Computed properties of Co3Ag6Sn2Bi (P3m1)

This crystal was modelled from Ni3Cu6Sn2Bi (P3m1; itself made from Cu3Sn by substitution) by replacing Cu by Ag, then replacing Ni by Co.

Structure relaxed by r2SCAN in a DFT program. Relaxed separately: the hybrid HSE06.

Computing times, on virtual CPUs of a shared AMD EPYC server
Method | k-points | One run
r2SCAN | 9×9×3 | 2.7 min on 2 CPUs
r2SCAN+rVV10 | 9×9×3 | 1.8 min on 2 CPUs
HSE06 | 9×9×3 | 2.9 min on 16 CPUs
One run is the wall time to compute the 12-atom cell from scratch, at fixed geometry with those k-points, plus any analysis of its bands, orbitals and charges, which differs between methods.

A machine-learned potential finds that this structure, once disturbed, distorts and gains at least 28 meV per atom. r2SCAN tends to overstate a metal's moments. HSE06 tends to make a metal's bands too wide and its moments too large, so a GGA is often nearer to measurement. The density of states is a broadened average over interpolated bands, and can be 20% or more from the value at the Fermi level itself. Bulk Co3Ag6Sn2Bi was computed with parallel spins. At its relaxed geometry under PBEsol, the lower of two antiparallel starts ends within 15 meV per magnetic atom, so the true order is left open. That test may not hold for r2SCAN, which finds much larger moments.

Property | r2SCAN | HSE06
Formation energy (eV/atom) | 0.275 | n/a
Spin moment per atom (μB) | 0.32 | 0.51
Volume per atom (Å³) | 17.78 | n/a
Density of states within 0.4 eV of E_F (states/eV per atom) | 0.48 | 0.29

It has no band gap in r2SCAN. It has none in HSE06 either. With 12×12×4 k-points in place of 9×9×3, r2SCAN gives a spin moment per atom of 0.35 μB. PBEsol in a DFT program disagrees on the density of states within 0.4 eV of E_F, giving 0.73 states/eV per atom.

At 0 K, the machine-learned potential PET-OMat-S finds it unstable, with imaginary vibration in a supercell of 48 atoms (down to 28i cm⁻¹). In r2SCAN it is unstable against its elements.

The crystal is trigonal (P3m1). Its primitive cell in fractional coordinates:
a, b, c = 4.524, 4.524, 12.038 Å; α, β, γ = 90°, 90°, 120°
Co 0 0 0.4965
Co 0.6667 0.3333 0.1397
Co 0.3333 0.6667 0.3678
Ag 0 0 0.7379
Ag 0 0 0.265
Ag 0.6667 0.3333 0.9018
Ag 0.6667 0.3333 0.6615
Ag 0.3333 0.6667 0.1539
Ag 0.3333 0.6667 0.8153
Sn 0.6667 0.3333 0.3729
Sn 0.3333 0.6667 0.5722
Bi 0 0 0.0154